Relaxed structures: Al6C3N2

In Al6C3N2, one Al atom in 18 (next to 3 C) was replaced by Co, As or Pb. All runs used one cell of 33 atoms, in which the atoms and the lattice relaxed.

Co substituting for Al (next to 3 C) in Al6C3N2 (R-3m), 1 in 18, spin-polarized, relaxed in r2SCAN:
33
Lattice="-4.8532 2.8038 -0.0001 4.8517 2.8011 0.0002 -1.6176 -0.9339 -13.4927" pbc="T T T"
C -3.236 1.868 -13.482
C -0.002 1.869 -13.482
C 3.235 1.868 -13.471
Al 0.004 0.002 -12.501
Al -1.616 2.793 -12.501
Al 1.609 2.809 -12.501
N 0.01 0.006 -10.675
N -1.618 2.79 -10.675
N 1.606 2.808 -10.675
Al -3.236 1.869 -9.971
Al -0.001 1.868 -9.971
Al 3.234 1.867 -10.03
C 3.233 1.867 -8.125
C -3.236 1.869 -8.02
C -0.001 1.868 -8.02
Al -0.026 -0.015 -7.695
Al -1.618 2.832 -7.695
Al 1.643 2.788 -7.695
Al -3.236 1.869 -5.886
Al 0 1.868 -5.886
Co 3.233 1.866 -5.933
C -0.048 -0.028 -5.433
C 1.663 2.777 -5.431
C -1.617 2.855 -5.432
Al -0.016 -0.009 -3.475
Al -1.618 2.821 -3.473
Al 1.633 2.793 -3.473
N -3.236 1.87 -2.798
N 0 1.867 -2.798
N 3.235 1.868 -2.775
Al -3.237 1.87 -0.969
Al 0 1.867 -0.969
Al 3.236 1.869 -0.951

Co substituting for Al (next to 3 C) in Al6C3N2 (R-3m), 1 in 18, spin-polarized, relaxed in PBEsol:
33
Lattice="-4.8515 2.8012 0 4.8514 2.8009 -0.0001 -1.617 -0.9335 -13.5052" pbc="T T T"
C -3.234 1.866 -13.491
C -0.001 1.868 -13.491
C 3.236 1.868 -13.481
Al 0.003 0.002 -12.507
Al -1.613 2.791 -12.507
Al 1.611 2.809 -12.507
N 0.009 0.005 -10.672
N -1.617 2.791 -10.672
N 1.608 2.807 -10.672
Al -3.234 1.868 -9.977
Al 0 1.867 -9.977
Al 3.234 1.867 -10.031
C 3.234 1.867 -8.114
C -3.234 1.868 -8.024
C 0 1.867 -8.024
Al -0.018 -0.011 -7.7
Al -1.617 2.822 -7.701
Al 1.636 2.791 -7.701
Co 3.234 1.867 -5.997
Al -3.234 1.868 -5.88
Al 0 1.868 -5.88
C -0.072 -0.041 -5.448
C 1.689 2.76 -5.447
C -1.617 2.884 -5.447
Al -0.022 -0.013 -3.482
Al -1.617 2.827 -3.48
Al 1.64 2.788 -3.48
N -3.235 1.868 -2.813
N 0 1.866 -2.813
N 3.235 1.868 -2.776
Al -3.236 1.868 -0.975
Al 0 1.866 -0.975
Al 3.236 1.868 -0.949

Co substituting for Al (next to 3 C) in Al6C3N2 (R-3m), 1 in 18, spin-polarized, relaxed in r2SCAN+rVV10:
33
Lattice="-4.8472 2.8028 -0.0004 4.8434 2.7964 0.0008 -1.6161 -0.933 -13.4799" pbc="T T T"
C -3.233 1.867 -13.469
C -0.003 1.866 -13.469
C 3.229 1.864 -13.457
Al 0.003 0.002 -12.489
Al -1.616 2.789 -12.489
Al 1.604 2.805 -12.488
N 0.009 0.005 -10.663
N -1.618 2.787 -10.664
N 1.601 2.804 -10.663
Al -3.233 1.868 -9.961
Al -0.003 1.865 -9.961
Al 3.226 1.863 -10.02
C 3.226 1.862 -8.117
C -3.233 1.869 -8.012
C -0.002 1.865 -8.012
Al -0.027 -0.016 -7.687
Al -1.616 2.829 -7.688
Al 1.638 2.785 -7.687
Al -3.233 1.87 -5.879
Al -0.001 1.865 -5.879
Co 3.223 1.861 -5.93
C -0.052 -0.03 -5.428
C 1.66 2.776 -5.426
C -1.613 2.853 -5.426
Al -0.016 -0.009 -3.471
Al -1.615 2.82 -3.47
Al 1.631 2.791 -3.47
N -3.232 1.87 -2.797
N 0 1.865 -2.797
N 3.23 1.865 -2.772
Al -3.232 1.87 -0.969
Al 0 1.865 -0.968
Al 3.231 1.866 -0.95

As substituting for Al (next to 3 C) in Al6C3N2 (R-3m), 1 in 18, spin-polarized, relaxed in r2SCAN:
33
Lattice="-4.874 2.8133 -0.001 4.8746 2.8143 0.0021 -1.6291 -0.9406 -13.4193" pbc="T T T"
C -3.255 1.87 -13.389
C -0.007 1.874 -13.388
C 3.247 1.875 -13.378
Al 0.002 0.001 -12.453
Al -1.632 2.808 -12.453
Al 1.617 2.811 -12.452
N -0.004 -0.002 -10.563
N -1.626 2.813 -10.563
N 1.624 2.813 -10.562
Al -3.252 1.875 -10.002
Al -0.002 1.874 -10.001
Al 3.247 1.875 -10.025
C -3.251 1.874 -8.004
C -0.002 1.875 -8.003
C 3.247 1.875 -7.976
Al 0.011 0.006 -7.806
Al -1.627 2.797 -7.808
Al 1.609 2.82 -7.807
Al -3.251 1.874 -5.853
Al -0.002 1.875 -5.852
As 3.248 1.875 -5.815
C -0.045 -0.026 -5.386
C 1.666 2.788 -5.384
C -1.627 2.862 -5.385
Al -0.002 -0.001 -3.368
Al -1.626 2.813 -3.366
Al 1.624 2.813 -3.365
N -3.251 1.875 -2.797
N -0.001 1.874 -2.796
N 3.25 1.876 -2.783
Al -3.25 1.875 -0.917
Al -0.001 1.875 -0.916
Al 3.25 1.876 -0.909

As substituting for Al (next to 3 C) in Al6C3N2 (R-3m), 1 in 18, spin-polarized, relaxed in PBEsol:
33
Lattice="-4.8788 2.8159 -0.0005 4.8795 2.8172 0.0011 -1.6287 -0.9403 -13.4283" pbc="T T T"
C -3.256 1.875 -13.397
C -0.003 1.876 -13.396
C 3.252 1.878 -13.385
Al 0.002 0.001 -12.449
Al -1.629 2.812 -12.45
Al 1.621 2.816 -12.449
N -0.005 -0.003 -10.551
N -1.627 2.818 -10.553
N 1.628 2.815 -10.552
Al -3.254 1.877 -10.006
Al -0.001 1.877 -10.006
Al 3.251 1.877 -10.019
C -3.253 1.877 -8.01
C -0.001 1.877 -8.009
C 3.252 1.877 -7.956
Al 0.016 0.009 -7.817
Al -1.627 2.796 -7.818
Al 1.609 2.826 -7.817
Al -3.253 1.877 -5.856
Al 0 1.878 -5.855
As 3.252 1.878 -5.83
C -0.048 -0.027 -5.397
C 1.673 2.789 -5.394
C -1.627 2.87 -5.395
Al -0.002 -0.001 -3.378
Al -1.627 2.817 -3.375
Al 1.627 2.816 -3.374
N -3.254 1.878 -2.813
N 0 1.876 -2.813
N 3.254 1.878 -2.801
Al -3.254 1.877 -0.928
Al -0.001 1.877 -0.927
Al 3.254 1.879 -0.921

As substituting for Al (next to 3 C) in Al6C3N2 (R-3m), 1 in 18, spin-polarized, relaxed in r2SCAN+rVV10:
33
Lattice="-4.8693 2.811 -0.0003 4.8696 2.8115 0.0007 -1.6245 -0.9379 -13.3987" pbc="T T T"
C -3.248 1.87 -13.368
C -0.004 1.875 -13.368
C 3.247 1.875 -13.357
Al 0.006 0.003 -12.433
Al -1.628 2.808 -12.433
Al 1.618 2.809 -12.432
N -0.003 -0.002 -10.544
N -1.623 2.811 -10.544
N 1.623 2.811 -10.544
Al -3.247 1.874 -9.987
Al 0 1.873 -9.986
Al 3.245 1.873 -10.009
C -3.247 1.874 -7.992
C 0 1.874 -7.991
C 3.246 1.874 -7.963
Al 0.013 0.008 -7.794
Al -1.624 2.795 -7.796
Al 1.609 2.819 -7.796
Al -3.246 1.874 -5.843
Al 0 1.874 -5.843
As 3.245 1.874 -5.809
C -0.044 -0.026 -5.38
C 1.666 2.786 -5.378
C -1.624 2.861 -5.378
Al 0 0 -3.364
Al -1.623 2.812 -3.361
Al 1.624 2.811 -3.361
N -3.247 1.875 -2.795
N 0 1.873 -2.795
N 3.248 1.875 -2.783
Al -3.247 1.874 -0.916
Al 0 1.873 -0.916
Al 3.247 1.875 -0.91

Pb substituting for Al (next to 3 C) in Al6C3N2 (R-3m), 1 in 18, spin-polarized, relaxed in r2SCAN:
33
Lattice="-4.9397 2.8518 -0.0001 4.9398 2.852 0.0001 -1.6468 -0.9508 -13.5279" pbc="T T T"
C -3.287 1.908 -13.497
C 0.009 1.903 -13.497
C 3.278 1.893 -13.487
Al 0.007 0.004 -12.568
Al -1.647 2.845 -12.566
Al 1.64 2.855 -12.566
N 0.008 0.005 -10.714
N -1.647 2.844 -10.71
N 1.639 2.855 -10.71
Al -3.294 1.901 -10.093
Al -0.001 1.901 -10.093
Al 3.294 1.902 -10.134
C 3.294 1.902 -8.188
C -3.293 1.901 -8.108
C 0 1.901 -8.108
Al 0.005 0.003 -7.885
Al -1.647 2.847 -7.893
Al 1.642 2.855 -7.893
Al -3.293 1.9 -5.903
Al -0.001 1.902 -5.903
Pb 3.291 1.9 -5.712
C 0.165 0.095 -5.366
C -1.647 2.659 -5.36
C 1.479 2.948 -5.36
Al 0.062 0.036 -3.393
Al -1.646 2.78 -3.389
Al 1.585 2.888 -3.389
N 3.295 1.902 -2.812
N -3.294 1.901 -2.731
N 0 1.9 -2.731
Al 3.285 1.897 -0.953
Al -3.294 1.914 -0.895
Al 0.011 1.894 -0.895

Pb substituting for Al (next to 3 C) in Al6C3N2 (R-3m), 1 in 18, spin-polarized, relaxed in PBEsol:
33
Lattice="-4.9437 2.8546 -0.0001 4.9433 2.854 0.0002 -1.6482 -0.9516 -13.5473" pbc="T T T"
C -3.294 1.912 -13.515
C 0.009 1.9 -13.515
C 3.284 1.896 -13.505
Al 0.008 0.005 -12.575
Al -1.651 2.848 -12.573
Al 1.641 2.854 -12.573
N 0.009 0.005 -10.717
N -1.65 2.846 -10.715
N 1.64 2.857 -10.714
Al -3.297 1.902 -10.102
Al -0.001 1.903 -10.102
Al 3.297 1.903 -10.145
C 3.296 1.903 -8.195
C -3.296 1.903 -8.115
C 0 1.903 -8.115
Al 0.005 0.003 -7.896
Al -1.648 2.85 -7.902
Al 1.643 2.856 -7.902
Al -3.295 1.902 -5.918
Al -0.001 1.904 -5.918
Pb 3.294 1.902 -5.726
C 0.163 0.094 -5.378
C -1.649 2.665 -5.373
C 1.483 2.948 -5.372
Al 0.061 0.035 -3.404
Al -1.648 2.784 -3.399
Al 1.587 2.889 -3.399
N 3.297 1.903 -2.827
N -3.297 1.903 -2.743
N -0.001 1.902 -2.743
Al 3.295 1.902 -0.965
Al -3.297 1.908 -0.904
Al 0.003 1.899 -0.904

Pb substituting for Al (next to 3 C) in Al6C3N2 (R-3m), 1 in 18, spin-polarized, relaxed in r2SCAN+rVV10:
33
Lattice="-4.9341 2.8485 -0.0001 4.9343 2.8488 0.0001 -1.645 -0.9498 -13.51" pbc="T T T"
C -3.282 1.905 -13.479
C 0.009 1.902 -13.479
C 3.273 1.89 -13.469
Al 0.007 0.004 -12.551
Al -1.646 2.842 -12.548
Al 1.638 2.851 -12.548
N 0.008 0.005 -10.698
N -1.646 2.84 -10.694
N 1.637 2.852 -10.694
Al -3.29 1.898 -10.078
Al -0.001 1.899 -10.078
Al 3.291 1.9 -10.12
C 3.29 1.9 -8.176
C -3.289 1.899 -8.096
C 0 1.899 -8.096
Al 0.005 0.003 -7.872
Al -1.645 2.843 -7.88
Al 1.64 2.851 -7.879
Al -3.289 1.898 -5.898
Al -0.001 1.9 -5.898
Pb 3.287 1.898 -5.705
C 0.165 0.095 -5.361
C -1.645 2.656 -5.355
C 1.478 2.945 -5.355
Al 0.062 0.036 -3.39
Al -1.645 2.777 -3.386
Al 1.583 2.884 -3.386
N 3.291 1.9 -2.812
N -3.291 1.899 -2.73
N -0.001 1.898 -2.73
Al 3.28 1.894 -0.953
Al -3.291 1.914 -0.895
Al 0.013 1.89 -0.895
